Crystal record: In2Ga6As6BiP (Imm2)

This crystal was derived from InGa3As3Sb (Amm2; itself made from GaAs by substitution) by replacing Sb by Bi, then replacing 50% of the Bi by P in an ordered pattern.

Structure relaxed by PBEsol in the program VASP. Relaxed separately: the machine-learned potential PET-MAD-S 1.6.

Computing times, on virtual CPUs of a shared server
Method | k-points | One run
PBEsol (VASP) | 4×4×4 | 4.1 min on 8 CPUs
HSE06 (VASP) | 2×2×2 | 7.6 min on 16 CPUs
PET-MAD-S 1.6 | n/a | under 1 s on 1 CPU
One run is the wall time to compute the 16-atom cell from scratch, at fixed geometry with those k-points, plus any analysis of its bands, orbitals and charges, which differs between methods.

The formation energy's elemental references include orthorhombic P.

The crystal is orthorhombic (Imm2). Its primitive cell in extended XYZ format, in Å:
16
Lattice="0 8.235 0 -4.1191 4.1175 5.8334 4.1191 -4.1175 5.8334" pbc="T T T"
Ga 1.96 0 8.828
Ga -2.032 8.235 2.883
Ga -1.96 8.235 8.828
Ga 2.032 0 2.883
Ga 0 1.919 11.63
Ga 0 6.316 11.63
As 0 0 7.4
As 0 4.118 7.405
As 2.14 2.057 4.322
As 2.14 -2.057 4.322
As -2.14 10.292 4.322
As -2.14 6.178 4.322
In 0 2.067 5.826
In 0 6.168 5.826
P 0 0 1.451
Bi 0 4.118 1.459

In has 4 As at 2.59 to 2.62 Å.

Property | PBEsol | PET-MAD-S 1.6
Formation energy (eV/atom) | −0.204 | −0.341
Volume per atom (Å³) | 24.73 | 24.94
Bulk modulus (GPa) | n/a | 59

It has no band gap in PBEsol.

At 0 K, PET-MAD-S 1.6 finds no imaginary vibration at the zone centre. Its PBEsol energy of mixing from InGa3As3Bi and InGa3As3P in the Amm2 structure is +8 meV/atom.